Relaxed structures: TiS

In TiS, one Ti atom in 18 was replaced by Al or Re. All runs used one cell of 36 atoms, in which the atoms and the lattice relaxed.

Al substituting for Ti in TiS (P-6m2), 1 in 18, relaxed in r2SCAN:
{"group": "R3m", "cell": {"a": 9.795, "c": 19.322}, "sites": [["Al", "3a", 0, 0, 0], ["S", "9b", 0.2214, 0.1107, 0.9152], ["S", "9b", 0.2216, 0.1108, 0.0848], ["S", "9b", 0.2221, 0.111, 0.4167], ["S", "9b", 0.2221, 0.4442, 0.9171], ["S", "9b", 0.2221, 0.4442, 0.4161], ["S", "9b", 0.2222, 0.4444, 0.25], ["Ti", "3a", 0, 0, 0.1681], ["Ti", "3a", 0, 0, 0.3334], ["Ti", "3a", 0, 0, 0.4998], ["Ti", "3a", 0, 0, 0.6665], ["Ti", "3a", 0, 0, 0.832], ["Ti", "18c", 0, 0.3329, 0.3333], ["Ti", "18c", 0.0008, 0.3338, 0.5]]}

Al substituting for Ti in TiS (P-6m2), 1 in 18, relaxed in PBEsol:
{"group": "R3m", "cell": {"a": 9.666, "c": 19.165}, "sites": [["Al", "3a", 0, 0, 0.0001], ["S", "9b", 0.222, 0.111, 0.4167], ["S", "9b", 0.222, 0.4441, 0.9171], ["S", "9b", 0.2221, 0.4441, 0.4161], ["S", "9b", 0.2221, 0.4442, 0.7518], ["S", "9b", 0.2222, 0.1111, 0.9149], ["S", "9b", 0.2222, 0.4444, 0.25], ["Ti", "3a", 0, 0, 0.168], ["Ti", "3a", 0, 0, 0.3334], ["Ti", "3a", 0, 0, 0.4998], ["Ti", "3a", 0, 0, 0.6666], ["Ti", "3a", 0, 0, 0.8322], ["Ti", "18c", 0, 0.3331, 0.3333], ["Ti", "18c", 0.0008, 0.3336, 0.5]]}

Al substituting for Ti in TiS (P-6m2), 1 in 18, relaxed in r2SCAN+SOC:
{"group": "R3m", "cell": {"a": 9.793, "c": 19.326}, "sites": [["Al", "3a", 0, 0, 0], ["S", "9b", 0.2213, 0.1107, 0.9152], ["S", "9b", 0.2215, 0.1108, 0.0849], ["S", "9b", 0.2221, 0.4441, 0.4161], ["S", "9b", 0.2221, 0.4441, 0.9171], ["S", "9b", 0.2221, 0.111, 0.4168], ["S", "9b", 0.2222, 0.4444, 0.25], ["Ti", "3a", 0, 0, 0.1681], ["Ti", "3a", 0, 0, 0.3335], ["Ti", "3a", 0, 0, 0.4998], ["Ti", "3a", 0, 0, 0.6665], ["Ti", "3a", 0, 0, 0.832], ["Ti", "18c", 0.0005, 0.3336, 0], ["Ti", "18c", 0.0009, 0.3338, 0.5]]}

Al substituting for Ti in TiS (P-6m2), 1 in 18, relaxed in HSE06:
{"group": "R3m", "cell": {"a": 9.708, "c": 19.211}, "sites": [["Al", "3a", 0, 0, 0.0001], ["S", "9b", 0.2216, 0.1108, 0.9149], ["S", "9b", 0.2218, 0.1109, 0.0851], ["S", "9b", 0.2219, 0.111, 0.4167], ["S", "9b", 0.222, 0.444, 0.4161], ["S", "9b", 0.2221, 0.4442, 0.9171], ["S", "9b", 0.2222, 0.4444, 0.25], ["Ti", "3a", 0, 0, 0.1682], ["Ti", "3a", 0, 0, 0.3334], ["Ti", "3a", 0, 0, 0.4997], ["Ti", "3a", 0, 0, 0.6665], ["Ti", "3a", 0, 0, 0.832], ["Ti", "18c", 0.0006, 0.3337, 0], ["Ti", "18c", 0.0008, 0.3337, 0.5]]}

Re substituting for Ti in TiS (P-6m2), 1 in 18, relaxed in r2SCAN:
{"group": "R3m", "cell": {"a": 9.787, "c": 19.194}, "sites": [["Re", "3a", 0, 0, 0.9997], ["S", "9b", 0.221, 0.1105, 0.2502], ["S", "9b", 0.2215, 0.4431, 0.2505], ["S", "9b", 0.2218, 0.1109, 0.4168], ["S", "9b", 0.2218, 0.4437, 0.7501], ["S", "9b", 0.222, 0.444, 0.5827], ["S", "9b", 0.2221, 0.4441, 0.4165], ["Ti", "3a", 0, 0, 0.1661], ["Ti", "3a", 0, 0, 0.3337], ["Ti", "3a", 0, 0, 0.5008], ["Ti", "3a", 0, 0, 0.6665], ["Ti", "3a", 0, 0, 0.8331], ["Ti", "18c", 0.0013, 0.3341, 0.8333], ["Ti", "18c", 0.0025, 0.3357, 0.6666]]}

Re substituting for Ti in TiS (P-6m2), 1 in 18, relaxed in PBEsol:
{"group": "R3m", "cell": {"a": 9.654, "c": 19.042}, "sites": [["Re", "3a", 0, 0, 0.9998], ["S", "9b", 0.2209, 0.1105, 0.2501], ["S", "9b", 0.2215, 0.443, 0.2506], ["S", "9b", 0.2216, 0.4431, 0.7504], ["S", "9b", 0.2216, 0.1108, 0.4168], ["S", "9b", 0.2217, 0.4435, 0.5825], ["S", "9b", 0.222, 0.444, 0.4164], ["Ti", "3a", 0, 0, 0.1661], ["Ti", "3a", 0, 0, 0.3336], ["Ti", "3a", 0, 0, 0.5008], ["Ti", "3a", 0, 0, 0.6665], ["Ti", "3a", 0, 0, 0.8331], ["Ti", "18c", 0.0002, 0.3307, 0], ["Ti", "18c", 0.0011, 0.3341, 0.8333]]}

Re substituting for Ti in TiS (P-6m2), 1 in 18, relaxed in r2SCAN+SOC:
{"group": "R3m", "cell": {"a": 9.788, "c": 19.195}, "sites": [["Re", "3a", 0, 0, 0.9997], ["S", "9b", 0.2211, 0.1105, 0.2502], ["S", "9b", 0.2215, 0.4431, 0.2505], ["S", "9b", 0.2218, 0.1109, 0.4168], ["S", "9b", 0.2219, 0.4437, 0.7502], ["S", "9b", 0.222, 0.444, 0.5826], ["S", "9b", 0.222, 0.4441, 0.4165], ["Ti", "3a", 0, 0, 0.1662], ["Ti", "3a", 0, 0, 0.3337], ["Ti", "3a", 0, 0, 0.5008], ["Ti", "3a", 0, 0, 0.6665], ["Ti", "3a", 0, 0, 0.833], ["Ti", "18c", 0.0013, 0.3342, 0.8333], ["Ti", "18c", 0.0027, 0.3359, 0.6666]]}

Re substituting for Ti in TiS (P-6m2), 1 in 18, relaxed in HSE06:
{"group": "R3m", "cell": {"a": 9.706, "c": 19.05}, "sites": [["Re", "3a", 0, 0, 0.9996], ["S", "9b", 0.2208, 0.1104, 0.2502], ["S", "9b", 0.2214, 0.4428, 0.2505], ["S", "9b", 0.2217, 0.4434, 0.7501], ["S", "9b", 0.2218, 0.1109, 0.4168], ["S", "9b", 0.222, 0.444, 0.5829], ["S", "9b", 0.222, 0.4441, 0.4166], ["Ti", "3a", 0, 0, 0.166], ["Ti", "3a", 0, 0, 0.3337], ["Ti", "3a", 0, 0, 0.5009], ["Ti", "3a", 0, 0, 0.6665], ["Ti", "3a", 0, 0, 0.833], ["Ti", "18c", 0.0016, 0.3343, 0.8333], ["Ti", "18c", 0.0025, 0.3357, 0.6666]]}
